Computed properties of AlGaSb2 (C222)

AlGaSb2 was derived from InGaSb2 (C222; itself made from InSb by substitution) by replacing In by Al.

How was it computed?
We optimised the atoms and lattice with plane-wave PBEsol in VASP, keeping the symmetry. For comparison we relaxed it with the machine-learned potential SevenNet-0.

Computing times, on virtual CPUs of a shared server
Method | k-points | One run
PBEsol (VASP) | 9×4×9 | 2.2 min on 4 CPUs
r2SCAN (VASP) | 9×4×9 | 3.4 min on 8 CPUs
SevenNet-0 | n/a | under 1 s on 1 CPU
One run is the wall time to compute the 12-atom cell from scratch, at fixed geometry with those k-points, plus any analysis of its bands, orbitals and charges, which differs between methods.

The density of states is a broadened average over interpolated bands, and can be 20% or more from the value at the Fermi level itself.

Where are the atoms?
data_AlGaSb2
_symmetry_space_group_name_H-M 'C222'
_symmetry_Int_Tables_number 21
_cell_length_a 3.126
_cell_length_b 22.888
_cell_length_c 7.645
_cell_angle_alpha 90
_cell_angle_beta 90
_cell_angle_gamma 90
loop_
_atom_site_label
_atom_site_fract_x
_atom_site_fract_y
_atom_site_fract_z
Ga1 0 0.3327 0
Ga2 0 0.5 0.5
Al1 0 0 0
Al2 0 0.166 0.5
Sb1 0.2463 0.5833 0.2494
Sb2 0.25 0.25 0.2554

What does the calculation predict?
Formation energy (eV/atom): PBEsol gives 0.029, SevenNet-0 gives 0.063
Volume per atom (Å³): PBEsol gives 22.79, SevenNet-0 gives 24.02
Density of states within 0.4 eV of E_F (states/eV per atom): PBEsol gives 0.37

It has no band gap in PBEsol.

What is known of its stability?
At 0 K, SevenNet-0 finds a vibration that is very soft or unstable. In PBEsol it is unstable against its elements.